Relaxed structures: NbCo2Pt

A uniaxial stress strained NbCo2Pt along [110]. Positive strain is tensile. The atoms and the rest of the lattice relaxed, so that the only stress is the imposed one.

NbCo2Pt (P4/mmm), spin-polarized, relaxed in PBEsol (VASP):
{"group": "P4/mmm", "cell": {"a": 3.787, "c": 3.583}, "sites": [["Co", "2e", 0, 0.5, 0.5], ["Nb", "1a", 0, 0, 0], ["Pt", "1c", 0.5, 0.5, 0]]}

NbCo2Pt (P4/mmm), -2% uniaxial strain along [110], spin-polarized, relaxed in PBEsol (VASP):
{"group": "Cmmm", "cell": {"a": 5.249, "b": 5.37, "c": 3.613}, "sites": [["Co", "4f", 0.25, 0.25, 0.5], ["Nb", "2a", 0, 0, 0], ["Pt", "2b", 0, 0.5, 0]]}

NbCo2Pt (P4/mmm), -1% uniaxial strain along [110], spin-polarized, relaxed in PBEsol (VASP):
{"group": "Cmmm", "cell": {"a": 5.302, "b": 5.363, "c": 3.598}, "sites": [["Co", "4f", 0.25, 0.25, 0.5], ["Nb", "2a", 0, 0, 0], ["Pt", "2b", 0, 0.5, 0]]}

NbCo2Pt (P4/mmm), +1% uniaxial strain along [110], spin-polarized, relaxed in PBEsol (VASP):
{"group": "Cmmm", "cell": {"a": 5.35, "b": 5.41, "c": 3.567}, "sites": [["Co", "4f", 0.25, 0.25, 0.5], ["Nb", "2a", 0, 0, 0], ["Pt", "2b", 0, 0.5, 0]]}

NbCo2Pt (P4/mmm), +2% uniaxial strain along [110], spin-polarized, relaxed in PBEsol (VASP):
{"group": "Cmmm", "cell": {"a": 5.344, "b": 5.463, "c": 3.551}, "sites": [["Co", "4f", 0.25, 0.25, 0.5], ["Nb", "2a", 0, 0, 0], ["Pt", "2b", 0, 0.5, 0]]}

NbCo2Pt (P4/mmm), +2% uniaxial strain along [110], other dimensions held, spin-polarized, relaxed in PBEsol (VASP):
{"group": "Cmmm", "cell": {"a": 5.356, "b": 5.463, "c": 3.583}, "sites": [["Co", "4f", 0.25, 0.25, 0.5], ["Nb", "2a", 0, 0, 0], ["Pt", "2b", 0, 0.5, 0]]}
